CuTaVO6 (P-1)

This crystal was derived from CuV2O6 (P-1) by replacing 50% of the V by Ta in an ordered pattern, then rearranging the Ta and V atoms into a pattern of space group P-1.

Method
r2SCAN: meta-GGA DFT (VASP), gave the structure
HSE06: hybrid DFT (VASP), at the r2SCAN geometry

Computing times, on virtual CPUs of a shared Intel Xeon server
Method | k-points | One run
r2SCAN (VASP) | 4×4×3 | not given
r2SCAN (GPAW) | 4×4×3 | 13 min on 8 CPUs
TASK (VASP) | 4×4×3 | not given
HSE06 (VASP) | 2×2×2 | not given
One run is the wall time to compute the 18-atom cell from scratch, at fixed geometry with those k-points, plus any analysis of its bands, orbitals and charges, which differs between methods.

Bulk CuTaVO6 (P-1 order with 67% unlike pairs) was computed with parallel spins. At its relaxed geometry under PBEsol, one antiparallel start ends about 30 meV per magnetic atom lower, so the moment, gap and stability given are not the ground state's.

Structure
data_CuTaVO6
_symmetry_space_group_name_H-M 'P-1'
_symmetry_Int_Tables_number 2
_cell_length_a 5.153
_cell_length_b 6.458
_cell_length_c 7.15
_cell_angle_alpha 68.36
_cell_angle_beta 71.91
_cell_angle_gamma 76.88
loop_
_atom_site_label
_atom_site_fract_x
_atom_site_fract_y
_atom_site_fract_z
O1 0.1523 0.719 0.152
O2 0.3148 0.2968 0.3419
O3 0.4605 0.0949 0.7353
O4 0.9786 0.1162 0.2365
O5 0.2503 0.5728 0.5727
O6 0.7559 0.5662 0.0592
Ta1 0.4454 0.6443 0.2738
V1 0.0514 0.3595 0.219
Cu1 0 0 0
Cu2 0.5 0 0.5

Properties
Method | Band gap (eV) | Formation energy (eV/atom) | Spin moment per atom (μB) | Volume per atom (Å³)
r2SCAN | 0.92 | −2.332 | 0.11 | 11.58
HSE06 | 2.97 | n/a | 0.11 | n/a

In r2SCAN the valence edge is mainly O p and Cu d; the conduction edge is mainly Cu d. PBEsol in the program VASP disagrees on the band gap, giving 0.00 eV. PBEsol+DMFT in the program w2dynamics has no result, as its Monte Carlo chains kept copper's hole in too low an orbital.

Stability
At 0 K, the machine-learned potential PET-OMat-S finds no imaginary vibration in a supercell of 72 atoms. In r2SCAN another ordering, of space group P-1, lies 3 meV/atom lower.